Relaxed structures: Al2NP

The amount of S in Al2NP was varied, by putting it in place of one P atom in cells of 64, 32 and 16 atoms. In each cell the atoms and the lattice relaxed.

S substituting for P in Al2NP (R3m), 6.25% S, relaxed in PBE:
{"group": "R3m", "cell": {"a": 13.905, "c": 17.479}, "sites": [["Al", "3a", 0, 0, 0.0163], ["Al", "3a", 0, 0, 0.4847], ["Al", "9b", 0.0008, 0.5004, 0.0119], ["Al", "9b", 0.0832, 0.1664, 0.1514], ["Al", "9b", 0.0834, 0.1669, 0.6786], ["Al", "9b", 0.1666, 0.0833, 0.3457], ["Al", "9b", 0.1672, 0.3344, 0.8175], ["Al", "9b", 0.1697, 0.0848, 0.8178], ["Al", "18c", 0.0008, 0.2507, 0.4847], ["Al", "18c", 0.0834, 0.4162, 0.6792], ["N", "3a", 0, 0, 0.3753], ["N", "9b", 0.0823, 0.1645, 0.0413], ["N", "9b", 0.1648, 0.0824, 0.7096], ["N", "9b", 0.1667, 0.3334, 0.7084], ["N", "18c", 0.0001, 0.2506, 0.3753], ["P", "9b", 0.0834, 0.1668, 0.5442], ["P", "9b", 0.1666, 0.0833, 0.211], ["P", "9b", 0.1668, 0.3336, 0.2105], ["P", "18c", 0.0012, 0.2494, 0.8779], ["S", "3a", 0, 0, 0.8771]]}

S substituting for P in Al2NP (R3m), 12.5% S, relaxed in PBE (doubtful: the k-mesh, or the interpolation on it, may be too coarse):
{"group": "R3m", "cell": {"a": 6.951, "c": 35.006}, "sites": [["Al", "3a", 0, 0, 0.0077], ["Al", "3a", 0, 0, 0.244], ["Al", "3a", 0, 0, 0.5089], ["Al", "3a", 0, 0, 0.7415], ["Al", "9b", 0.0016, 0.5008, 0.7431], ["Al", "9b", 0.1667, 0.3334, 0.5775], ["Al", "9b", 0.1672, 0.3344, 0.341], ["Al", "9b", 0.1715, 0.3429, 0.8414], ["N", "3a", 0, 0, 0.0624], ["N", "3a", 0, 0, 0.5629], ["N", "9b", 0.0032, 0.5016, 0.562], ["N", "9b", 0.1684, 0.3367, 0.396], ["P", "3a", 0, 0, 0.3115], ["P", "9b", 0.1669, 0.3338, 0.6446], ["P", "9b", 0.1688, 0.3375, 0.144], ["S", "3a", 0, 0, 0.8119]]}

S substituting for P in Al2NP (R3m), 25% S, relaxed in PBE (doubtful: the k-mesh, or the interpolation on it, may be too coarse):
{"group": "R3m", "cell": {"a": 6.919, "c": 17.577}, "sites": [["Al", "3a", 0, 0, 0.0183], ["Al", "3a", 0, 0, 0.4822], ["Al", "9b", 0.0002, 0.5001, 0.4871], ["Al", "9b", 0.0127, 0.5063, 0.0165], ["N", "3a", 0, 0, 0.1261], ["N", "9b", 0.1671, 0.3343, 0.4582], ["P", "9b", 0.0056, 0.5028, 0.6212], ["S", "3a", 0, 0, 0.6244]]}
